Relaxed structures: ZrTi3Si8

One point defect at a time was put into ZrTi3Si8: Si vacancy (next to 6 Si, 4 Ti and 2 Zr); Zr-on-Ti antisite (site 1 of 2). The perfect cell has 36 atoms. Its lattice was held, and the atoms relaxed.

ZrTi3Si8 (Amm2), relaxed in PBE (VASP):
{"group": "Amm2", "cell": {"a": 7.204, "b": 3.592, "c": 13.901}, "sites": [["Si", "2a", 0, 0, 0.2435], ["Si", "2a", 0, 0, 0.5608], ["Si", "2b", 0.5, 0, 0.2493], ["Si", "2b", 0.5, 0, 0.5644], ["Si", "4c", 0.2539, 0, 0.7462], ["Si", "4c", 0.2593, 0, 0.4469], ["Ti", "2b", 0.5, 0, 0.8938], ["Ti", "4c", 0.2517, 0, 0.1029], ["Zr", "2a", 0, 0, 0.8959]]}

A neutral Si vacancy (next to 6 Si, 4 Ti and 2 Zr) in ZrTi3Si8 (Amm2), 36-atom cell, relaxed in PBE (VASP):
35
Lattice="-7.2041 3.5917 0 0 -5.3876 -6.9507 0 -5.3876 6.9507" pbc="T T T"
Zr -0.002 -5.404 -5.499
Si -3.597 -3.59 -3.459
Si -5.394 -5.386 -3.378
Si -1.827 -5.381 -3.425
Si 0 -3.592 -3.397
Si -5.377 -1.788 -3.427
Si -1.827 -1.803 -3.427
Si 0 -7.205 -3.327
Ti -1.868 -7.152 -1.419
Ti -5.35 -3.56 -1.415
Ti -1.797 -3.598 -1.417
Ti -5.407 0.006 -1.417
Si -3.61 -5.372 -0.874
Si -3.602 -1.796 -0.911
Si -7.2 -1.848 -0.826
Si -0.004 -1.744 -0.826
Si -1.752 -8.976 0.555
Si -5.452 -5.391 0.555
Si -1.869 -5.385 0.754
Si -5.322 -1.785 0.753
Si -1.882 -1.807 0.753
Si -5.335 1.793 0.754
Zr 0 -3.592 1.444
Ti -3.602 -7.183 1.452
Zr -7.203 -3.575 1.451
Ti -3.617 -3.613 1.459
Ti -3.587 0.022 1.459
Si -3.607 -5.39 3.492
Si -5.377 -3.598 3.526
Si -3.602 -1.796 3.493
Si 0 -5.366 3.623
Si -1.81 -3.593 3.573
Ti -1.854 -5.419 5.535
Ti -5.336 -1.827 5.532
Si -3.594 -3.608 6.077

A neutral Zr-on-Ti antisite (site 1 of 2) in ZrTi3Si8 (Amm2), 36-atom cell, relaxed in r2SCAN (VASP):
36
Lattice="-7.1761 3.5743 0 0 -5.3615 -6.9553 0 -5.3615 6.9553" pbc="T T T"
Zr 0 -5.361 -5.493
Si -3.588 -3.574 -3.46
Si -5.361 -5.361 -3.422
Si -1.821 -5.361 -3.419
Si -7.174 -3.572 -3.38
Si -0.002 -3.576 -3.38
Si -5.355 -1.788 -3.419
Si -1.815 -1.788 -3.422
Ti -1.8 -7.154 -1.426
Ti -5.371 -3.576 -1.439
Ti -1.805 -3.572 -1.439
Ti -5.376 0.005 -1.426
Si -3.586 -5.38 -0.901
Si 0 -5.361 -0.872
Si -3.59 -1.769 -0.901
Si -0.01 -8.939 -0.843
Si -7.167 1.791 -0.843
Si -1.856 -8.936 0.728
Si -5.343 -5.408 0.679
Si -1.825 -5.408 0.678
Si -5.351 -1.741 0.678
Si -1.833 -1.741 0.679
Si -5.32 1.787 0.728
Ti -3.586 -7.15 1.489
Zr -7.159 -3.581 1.456
Zr -3.588 -3.574 1.453
Zr -0.017 -3.567 1.456
Ti -3.59 0.001 1.489
Si -3.587 -5.382 3.533
Si -3.59 -1.767 3.533
Si 0 -5.361 3.57
Si -5.375 -3.575 3.573
Si -1.801 -3.574 3.573
Ti -1.799 -5.358 5.529
Ti -5.377 -1.791 5.529
Si -3.588 -3.574 6.087

A neutral Zr-on-Ti antisite (site 1 of 2) in ZrTi3Si8 (Amm2), 36-atom cell, relaxed in PBE (VASP):
36
Lattice="-7.2041 3.5917 0 0 -5.3876 -6.9507 0 -5.3876 6.9507" pbc="T T T"
Zr 0 -5.388 -5.494
Si -3.602 -3.592 -3.46
Si -5.382 -5.387 -3.423
Si -1.828 -5.387 -3.42
Si -7.203 -3.59 -3.381
Si -0.001 -3.594 -3.381
Si -5.376 -1.796 -3.42
Si -1.822 -1.797 -3.423
Ti -1.807 -7.189 -1.422
Ti -5.392 -3.594 -1.436
Ti -1.812 -3.59 -1.436
Ti -5.397 0.005 -1.422
Si -0.009 -8.983 -0.855
Si -3.6 -5.404 -0.913
Si 0 -5.388 -0.883
Si -3.604 -1.779 -0.913
Si -7.195 1.799 -0.855
Si -1.864 -8.979 0.747
Si -5.363 -5.435 0.698
Si -1.832 -5.435 0.697
Si -5.372 -1.748 0.697
Si -1.841 -1.748 0.698
Si -5.34 1.796 0.747
Zr -7.186 -3.599 1.45
Zr -3.602 -3.592 1.449
Zr -0.018 -3.584 1.45
Ti -3.6 -7.185 1.484
Ti -3.604 0.001 1.484
Si -3.6 -5.408 3.528
Si -3.604 -1.775 3.528
Si 0 -5.388 3.565
Si -5.396 -3.592 3.568
Si -1.808 -3.591 3.568
Ti -1.807 -5.384 5.528
Ti -5.397 -1.799 5.528
Si -3.602 -3.592 6.071
